Relaxed structures: Rb2KCu3AsP

Superlattices of Rb2KCu3AsP and Cs2KCu3AsP were built with (0001) interfaces. Each has n planes of Rb and then n of Cs, and n was varied. Each stands free: its atoms and lattice relaxed, so the two kinds of layer share one in-plane lattice. The two pure crystals are given unstrained, in the same structure.

Rb2KCu3AsP (R3m), relaxed in HSE06 (VASP):
{"group": "R3m", "cell": {"a": 6.033, "c": 20.367}, "sites": [["As", "3a", 0, 0, 0.2403], ["Cu", "9b", 0.0098, 0.5049, 0.4987], ["K", "3a", 0, 0, 0.0014], ["P", "3a", 0, 0, 0.7596], ["Rb", "3a", 0, 0, 0.4097], ["Rb", "3a", 0, 0, 0.5928]]}

CsRbKCu3AsP (R3m), 1 + 1 superlattice, relaxed in PBEsol (VASP):
{"group": "R3m", "cell": {"a": 6.014, "c": 20.232}, "sites": [["As", "3a", 0, 0, 0.2369], ["Cs", "3a", 0, 0, 0.5909], ["Cu", "9b", 0.0219, 0.5109, 0.4997], ["K", "3a", 0, 0, 0.0041], ["P", "3a", 0, 0, 0.7586], ["Rb", "3a", 0, 0, 0.4103]]}

CsRbKCu3AsP (R3m), 1 + 1 superlattice, relaxed in r2SCAN (VASP):
{"group": "R3m", "cell": {"a": 6.117, "c": 20.352}, "sites": [["As", "3a", 0, 0, 0.2354], ["Cs", "3a", 0, 0, 0.5914], ["Cu", "9b", 0.0195, 0.5097, 0.4993], ["K", "3a", 0, 0, 0.0043], ["P", "3a", 0, 0, 0.7608], ["Rb", "3a", 0, 0, 0.4101]]}

CsRbKCu3AsP (R3m), 2 + 2 superlattice, relaxed in HSE06 (VASP):
{"group": "R3m", "cell": {"a": 6.169, "c": 40.855}, "sites": [["As", "3a", 0, 0, 0.1164], ["As", "3a", 0, 0, 0.6205], ["Cs", "3a", 0, 0, 0.2048], ["Cs", "3a", 0, 0, 0.7963], ["Cu", "9b", 0.1715, 0.3429, 0.5844], ["Cu", "9b", 0.1744, 0.3489, 0.0811], ["K", "3a", 0, 0, 0.0012], ["K", "3a", 0, 0, 0.5014], ["P", "3a", 0, 0, 0.3788], ["P", "3a", 0, 0, 0.8828], ["Rb", "3a", 0, 0, 0.2966], ["Rb", "3a", 0, 0, 0.7045]]}

CsRbKCu3AsP (R3m), 2 + 2 superlattice, relaxed in PBEsol (VASP):
{"group": "R3m", "cell": {"a": 5.996, "c": 40.537}, "sites": [["As", "3a", 0, 0, 0.3784], ["As", "3a", 0, 0, 0.8833], ["Cs", "3a", 0, 0, 0.2041], ["Cs", "3a", 0, 0, 0.7952], ["Cu", "9b", 0.0076, 0.5038, 0.7492], ["Cu", "9b", 0.0234, 0.5117, 0.2517], ["K", "3a", 0, 0, 0.4982], ["K", "3a", 0, 0, 0.9983], ["P", "3a", 0, 0, 0.1179], ["P", "3a", 0, 0, 0.6226], ["Rb", "3a", 0, 0, 0.2946], ["Rb", "3a", 0, 0, 0.7045]]}

CsRbKCu3AsP (R3m), 2 + 2 superlattice, relaxed in r2SCAN (VASP):
{"group": "R3m", "cell": {"a": 6.1, "c": 40.734}, "sites": [["As", "3a", 0, 0, 0.1154], ["As", "3a", 0, 0, 0.6207], ["Cs", "3a", 0, 0, 0.2046], ["Cs", "3a", 0, 0, 0.796], ["Cu", "9b", 0.1718, 0.3436, 0.5846], ["Cu", "9b", 0.1786, 0.3571, 0.0814], ["K", "3a", 0, 0, 0.0018], ["K", "3a", 0, 0, 0.5019], ["P", "3a", 0, 0, 0.378], ["P", "3a", 0, 0, 0.8831], ["Rb", "3a", 0, 0, 0.2956], ["Rb", "3a", 0, 0, 0.7051]]}

Cs2KCu3AsP (R3m), relaxed in HSE06 (VASP):
{"group": "R3m", "cell": {"a": 6.297, "c": 20.501}, "sites": [["As", "3a", 0, 0, 0.2322], ["Cs", "3a", 0, 0, 0.4077], ["Cs", "3a", 0, 0, 0.5921], ["Cu", "9b", 0.0159, 0.508, 0.4984], ["K", "3a", 0, 0, 0.0103], ["P", "3a", 0, 0, 0.7626]]}

Cs2KCu3AsP (R3m), relaxed in PBEsol (VASP):
{"group": "R3m", "cell": {"a": 6.123, "c": 20.342}, "sites": [["As", "3a", 0, 0, 0.2332], ["Cs", "3a", 0, 0, 0.4088], ["Cs", "3a", 0, 0, 0.5908], ["Cu", "9b", 0.0235, 0.5118, 0.4994], ["K", "3a", 0, 0, 0.0091], ["P", "3a", 0, 0, 0.7598]]}

Cs2KCu3AsP (R3m), relaxed in r2SCAN (VASP):
{"group": "R3m", "cell": {"a": 6.253, "c": 20.475}, "sites": [["As", "3a", 0, 0, 0.2294], ["Cs", "3a", 0, 0, 0.4071], ["Cs", "3a", 0, 0, 0.5905], ["Cu", "9b", 0.0241, 0.512, 0.4988], ["K", "3a", 0, 0, 0.0151], ["P", "3a", 0, 0, 0.7614]]}
